Tetragonal Th2BiO2I from first principles

Th2BiO2I was built from Th2AsO2I (P4mm; itself made from ThOSe by substitution) by replacing As by Bi.

Method
Structure relaxed by PBEsol in our DFT code. Relaxed separately: the machine-learned potential MACE-MPA-0, r2SCAN (our DFT code) and LDA (VASP).

Computing times, on virtual CPUs of a shared Intel Xeon (Granite Rapids) server
Method | k-points | One run
PBEsol (our DFT code) | 9×9×5 | 69 s on 1 CPU
LDA (VASP) | 9×9×5 | not given
r2SCAN (our DFT code) | 9×9×5 | 41 s on 1 CPU
HSE03 (VASP) | 5×5×3 | not given
MACE-MPA-0 | n/a | under 1 s on 1 CPU
One run is the wall time to compute the 6-atom cell from scratch, at fixed geometry with those k-points, plus any analysis of its bands, orbitals and charges, which differs between methods.

Spin-orbit coupling is left out of the properties listed below, though the crystal holds Bi, I and Th. The formation energy's elemental references include the I2 molecule. The density of states is a broadened average over interpolated bands, and can be 20% or more from the value at the Fermi level itself.

Structure
data_Th2BiO2I
_symmetry_space_group_name_H-M 'P4mm'
_symmetry_Int_Tables_number 99
_cell_length_a 4.151
_cell_length_b 4.151
_cell_length_c 7.654
_cell_angle_alpha 90
_cell_angle_beta 90
_cell_angle_gamma 90
loop_
_atom_site_label
_atom_site_fract_x
_atom_site_fract_y
_atom_site_fract_z
O1 0 0.5 0.9872
Bi1 0 0 0.364
I1 0.5 0.5 0.6354
Th1 0.5 0.5 0.175
Th2 0 0 0.8511

Stability
At 0 K, PBEsol finds no imaginary vibration at the zone centre.

Properties
Property | Method and value
Band gap (eV) | PBEsol gives 0.00, r2SCAN gives 0.23, LDA gives 0.00
Formation energy (eV/atom) | PBEsol gives −2.421, MACE-MPA-0 gives −2.419, LDA gives −2.654
Volume per atom (Å³) | PBEsol gives 21.98, MACE-MPA-0 gives 22.52, r2SCAN gives 25.63, LDA gives 21.56
Bulk modulus (GPa) | PBEsol gives 69, MACE-MPA-0 gives 54, r2SCAN gives 27
Density of states at E_F (states/eV per atom) | PBEsol gives 0.08, LDA gives 0.09
Shear modulus (GPa) | PBEsol gives 48, MACE-MPA-0 gives 36, r2SCAN gives 25
Debye temperature from elasticity (K) | PBEsol gives 253, MACE-MPA-0 gives 220, r2SCAN gives 186

It has no band gap in PBEsol, and the states at the Fermi level are mainly Th f, Th d and Bi p.